Cubic Ni2AuAl from first principles

Ni2AuAl was built from Ni2CuSn (F-43m; itself made from Ni3Sn by substitution) by replacing Cu by Au, then replacing Sn by Al.

How was it computed?
The geometry is from r2SCAN (VASP, 450 eV cutoff) under symmetry constraints. Values from the machine-learned potential MACE-MPA-0 and LDA (VASP) follow a separate relaxation.

Computing times, on virtual CPUs of a shared Intel Xeon server
Method | k-points | One run
r2SCAN (VASP) | 11×11×11 | 1.7 min on 1 CPU
LDA (VASP) | 11×11×11 | 22 s on 1 CPU
MS2 (VASP) | 11×11×11 | 2.2 min on 1 CPU
MACE-MPA-0 | n/a | under 1 s on 1 CPU
One run is the wall time to compute the 4-atom cell from scratch, at fixed geometry with those k-points, plus any analysis of its bands, orbitals and charges, which differs between methods.

A machine-learned potential finds that this structure, once disturbed, distorts and gains at least 54 meV per atom. The properties listed below are for a state with no moment on Ni. The Fermi velocity is from interpolated bands, which at times puts it 10 to 20% too low. The density of states is a broadened average over interpolated bands, and can be 20% or more from the value at the Fermi level itself.

Where are the atoms?
{"space_group": "F-43m (No. 216)", "abc_angstrom": [5.913, 5.913, 5.913], "angles": [90, 90, 90], "sites": [["Ni", "4b", 0, 0, 0.5], ["Ni", "4c", 0.25, 0.25, 0.25], ["Au", "4d", 0.25, 0.25, 0.75], ["Al", "4a", 0, 0, 0]]}

What does the calculation predict?
Method | Formation energy (eV/atom) | Volume per atom (Å³) | Density of states at E_F (states/eV per atom) | Mean Fermi velocity (10⁵ m/s)
r2SCAN | −0.252 | 12.92 | 0.59 | 5.5
MACE-MPA-0 | −0.262 | 13.23 | n/a | n/a
LDA | −0.304 | 12.49 | 0.57 | 5.6

It has no band gap in r2SCAN, and the states at the Fermi level are mainly Ni d.

What is known of its stability?
At 0 K, MACE-MPA-0 finds it unstable against strain.